Hg2Zn2Se3Te (P-4m2)

The starting structure is that of ZnSe (F-43m), with 1/2 of the Zn replaced by Hg and 1/4 of the Se replaced by Te in one ordered arrangement.

How was it computed?
We optimised the atoms and lattice with plane-wave r2SCAN in our DFT code, keeping the symmetry. For comparison we relaxed it with the hybrid HSE06 (VASP), PBEsol (our DFT code) and the machine-learned potential PET-OMat-S.

Computing times, on virtual CPUs of a shared AMD EPYC server
Method | k-points | One run
r2SCAN (our DFT code) | 6×6×2 | 54 s on 1 CPU
r2SCAN (GPAW) | 6×6×2 | not given
PBEsol (our DFT code) | 6×6×2 | 27 s on 1 CPU
TASK (GPAW) | 6×6×2 | not given
MS1 (VASP) | 6×6×2 | not given
B1WC (VASP) | 3×3×1 | not given
HSE06 (VASP) | 5×5×2 | not given
PET-OMat-S | n/a | under 1 s on 1 CPU
One run is the wall time to compute the 8-atom cell from scratch, at fixed geometry with those k-points, plus any analysis of its bands, orbitals and charges, which differs between methods. Semilocal runs correct the energies, forces and stresses of HSE06 (VASP) for a coarse k-mesh, and a single run's time leaves them out.

Spin-orbit coupling is left out of the properties listed below, though the crystal holds Hg and Te. The HSE06 k-mesh is coarse, which can put its gap about 0.1 eV off.

Where are the atoms?
The crystal is tetragonal (P-4m2). Its primitive cell in extended XYZ format, in Å:
8
Lattice="4.2386 0 0 0 4.2386 0 0 0 12.1422" pbc="T T T"
Zn 0 2.119 1.315
Zn 2.119 0 10.827
Se 2.119 2.119 2.615
Se 2.119 2.119 9.527
Se 0 0 0
Te 0 0 6.071
Hg 2.119 0 4.248
Hg 0 2.119 7.894

Zn has 4 Se at 2.49 Å; Hg has 2 Se at 2.68 and 2 Te at 2.80 Å.

What does the calculation predict?
Property | r2SCAN | HSE06 | PBEsol | PET-OMat-S
Band gap (eV) | 0.11 | 0.55 | 0.00 | n/a
Formation energy (eV/atom) | −0.494 | −0.542 | −0.384 | −0.407
Volume per atom (Å³) | 27.27 | 27.50 | 26.70 | 28.42
Bulk modulus (GPa) | n/a | n/a | 54 | 46
Shear modulus (GPa) | n/a | n/a | 17 | 19
Debye temperature from elasticity (K) | n/a | n/a | 175 | 184
Highest TO phonon at Γ (cm⁻¹) | 203 | n/a | 201 | 194

The r2SCAN gap is so narrow that the bands may be crossed or inverted. The force field Stillinger-Weber disagrees on the highest TO phonon at Γ, giving 319 cm⁻¹.

What is known of its stability?
At 0 K, r2SCAN finds a vibration that is very soft or unstable, though PBEsol finds no imaginary vibration at the zone centre.